Computed properties of TiSn2SiO8 (P-1)

This crystal was built from Sn3GeO8 (C2/m; itself made from SnO2 by substitution) by replacing 33.3% of the Sn by Ti in an ordered pattern, then replacing Ge by Si.

PBEsol: plane-wave DFT (VASP), gave the structure
HSE06: hybrid DFT (VASP), at the PBEsol geometry
LDA+U: local-orbital DFT (SIESTA; U = 3.5 eV on Ti 3d), relaxed for itself

Computing times, on virtual CPUs of a shared server
Method | k-points | One run
PBEsol (VASP) | 5×5×6 | not given
LDA+U (SIESTA) | 5×5×6 | 2.3 min on 4 CPUs
MS2 (GPAW) | 5×5×6 | not given
HSE06 (VASP) | 3×3×3 | not given
One run is the wall time to compute the 12-atom cell from scratch, at fixed geometry with those k-points, plus any analysis of its bands, orbitals and charges, which differs between methods.

The HSE06 k-mesh misses a band edge, which was reached by a step of 0.15 eV along the PBEsol bands.

Property | Method and value
Band gap (eV) | PBEsol gives 1.83, HSE06 gives 3.61, LDA+U gives 2.17
Formation energy (eV/atom) | PBEsol gives −2.307
Volume per atom (Å³) | PBEsol gives 10.56, LDA+U gives 10.45
Bulk modulus (GPa) | PBEsol gives 212
Harmonic-mean electron mass (m_e) | PBEsol gives 1.262
Harmonic-mean hole mass (m_e) | PBEsol gives 1.64, LDA+U gives 1.66

In PBEsol the gap is indirect; the valence edge is mainly O p; the conduction edge is mainly Ti d.

At 0 K, PBEsol finds no imaginary vibration at the zone centre.

data_TiSn2SiO8
_symmetry_space_group_name_H-M 'P-1'
_symmetry_Int_Tables_number 2
_cell_length_a 4.641
_cell_length_b 5.418
_cell_length_c 5.448
_cell_angle_alpha 67.67
_cell_angle_beta 89.98
_cell_angle_gamma 89.55
loop_
_atom_site_label
_atom_site_fract_x
_atom_site_fract_y
_atom_site_fract_z
O1 0.1919 0.1231 0.6888
O2 0.2805 0.1347 0.1637
O3 0.6645 0.347 0.372
O4 0.1714 0.6786 0.1229
Si1 0 0 0
Ti1 0.5 0 0.5
Sn1 0.5 0.5 0
Sn2 0 0.5 0.5

Ti has 6 O at 1.91 to 2.01 Å; Si has 6 O at 1.79 to 1.88 Å; Sn has 6 O at 2.01 to 2.11 Å.